NiS3 (Pmmm)

NiS3 was modelled from MgS3 (Pmm2) by replacing Mg by Ni.

Method
PBEsol: plane-wave DFT (GPAW), gave the structure
PET-OMat-S: machine-learned potential, relaxed for itself
PBE: plane-wave DFT (VASP), relaxed for itself

Computing times, on virtual CPUs of a shared server
Method | k-points | One run
PBEsol (GPAW) | 9×7×10 | 96 s on 2 CPUs
PBE (VASP) | 9×7×10 | not given
r2SCAN (VASP) | 9×7×10 | not given
PET-OMat-S | n/a | under 1 s on 1 CPU
One run is the wall time to compute the 4-atom cell from scratch, at fixed geometry with those k-points, plus any analysis of its bands, orbitals and charges, which differs between methods.

A machine-learned potential finds that this structure, once disturbed, distorts and gains at least 135 meV per atom. The relaxed crystal lies within 0.1 Å of the higher symmetry P4/mmm. In a test of crystals so near a higher symmetry, about one in twenty had stopped over 1 meV per atom short of its minimum. The density of states is a broadened average over interpolated bands, and can be 20% or more from the value at the Fermi level itself. The properties listed below are for a state with no moment on Ni. The formation energy's elemental references include the S8 molecule. The Fermi velocity is from interpolated bands, which at times puts it 10 to 20% too low.

Structure
data_NiS3
_symmetry_space_group_name_H-M 'Pmmm'
_symmetry_Int_Tables_number 47
_cell_length_a 3.4
_cell_length_b 3.437
_cell_length_c 4.737
_cell_angle_alpha 90
_cell_angle_beta 90
_cell_angle_gamma 90
loop_
_atom_site_label
_atom_site_fract_x
_atom_site_fract_y
_atom_site_fract_z
Ni1 0 0 0.5
S1 0.5 0.5 0
S2 0 0 0
S3 0.5 0.5 0.5

Stability
At 0 K, local-orbital PBE in the program SIESTA finds no imaginary vibration at the zone centre, though PET-OMat-S finds it unstable, with imaginary vibration in a supercell of 32 atoms (down to 82i cm⁻¹).

Properties
Property | PBEsol | PET-OMat-S | PBE
Formation energy (eV/atom) | −0.009 | 0.186 | 0.179
Volume per atom (Å³) | 13.84 | 14.51 | 14.57
Bulk modulus (GPa) | n/a | 111 | n/a
Density of states at E_F (states/eV per atom) | 0.49 | n/a | 0.52
Highest phonon at Γ (cm⁻¹) | n/a | 340 | n/a
Mean Fermi velocity (10⁵ m/s) | 6.4 | n/a | 6.3

It has no band gap in PBEsol, and the states at the Fermi level are mainly Ni d and S p. With 11×9×13 k-points in place of 9×7×10, PBEsol gives a mean Fermi velocity of 7.0 × 10⁵ m/s. Local-orbital PBE in the program CP2K has no result, as it failed a test of convergence.